Relaxed structures: HgZnTe2

The crystal structure of HgZnTe2 was changed from Pm to P-4m2 or R3m. The composition was held, and the atoms and the lattice relaxed within each structure's symmetry.

HgZnTe2 (Pm), unstable to distortion according to a learned potential, relaxed in PBEsol (GPAW):
{"group": "Pm", "cell": {"a": 4.636, "b": 6.597, "c": 12.334, "beta": 100.82}, "sites": [["Hg", "1a", 0.4512, 0, 0.8981], ["Hg", "1a", 0.7732, 0, 0.55], ["Hg", "1b", 0.8888, 0.5, 0.7752], ["Te", "1a", 0.214, 0, 0.4308], ["Te", "1a", 0.5623, 0, 0.1252], ["Te", "1a", 0.8898, 0, 0.7758], ["Te", "1b", 0.1105, 0.5, 0.2213], ["Te", "1b", 0.4531, 0.5, 0.9041], ["Te", "1b", 0.7703, 0.5, 0.5427], ["Zn", "1a", 0.1097, 0, 0.2201], ["Zn", "1b", 0.2176, 0.5, 0.4375], ["Zn", "1b", 0.5595, 0.5, 0.1191]]}
